Relaxed structures: W3MoO12

One point defect at a time was put into W3MoO12: W vacancy (site 2 of 3); W vacancy (site 3 of 3). The perfect cell has 32 atoms. Its lattice was held, and the atoms relaxed.

A neutral W vacancy (site 2 of 3) in W3MoO12 (P4), 32-atom cell, spin-polarized, relaxed in PBE (VASP):
{"group": "I4", "cell": {"a": 7.507, "c": 16.099}, "sites": [["Mo", "4b", 0, 0.5, 0.3956], ["O", "2a", 0, 0, 0.2421], ["O", "2a", 0, 0, 0.5004], ["O", "2a", 0, 0, 0.7515], ["O", "2a", 0, 0, 0.9989], ["O", "4b", 0, 0.5, 0.0046], ["O", "4b", 0, 0.5, 0.2525], ["O", "8c", 0.0208, 0.7507, 0.8794], ["O", "8c", 0.0236, 0.7388, 0.3621], ["O", "8c", 0.0348, 0.2512, 0.6261], ["O", "8c", 0.0359, 0.2491, 0.1275], ["W", "2a", 0, 0, 0.1095], ["W", "2a", 0, 0, 0.6075], ["W", "2a", 0, 0, 0.8607], ["W", "4b", 0, 0.5, 0.1431]]}

A neutral W vacancy (site 3 of 3) in W3MoO12 (P4), 32-atom cell, spin-polarized, relaxed in PBE (VASP):
{"group": "I4", "cell": {"a": 7.507, "c": 16.099}, "sites": [["Mo", "2a", 0, 0, 0.3998], ["Mo", "2a", 0, 0, 0.8941], ["O", "2a", 0, 0, 0.1408], ["O", "2a", 0, 0, 0.5062], ["O", "2a", 0, 0, 0.7555], ["O", "2a", 0, 0, 0.9974], ["O", "4b", 0, 0.5, 0.0029], ["O", "4b", 0, 0.5, 0.2511], ["O", "8c", 0.0079, 0.7513, 0.6287], ["O", "8c", 0.0094, 0.7527, 0.1341], ["O", "8c", 0.0275, 0.2524, 0.8775], ["O", "8c", 0.0275, 0.2449, 0.3745], ["W", "2a", 0, 0, 0.6475], ["W", "4b", 0, 0.5, 0.1137], ["W", "4b", 0, 0.5, 0.3608]]}
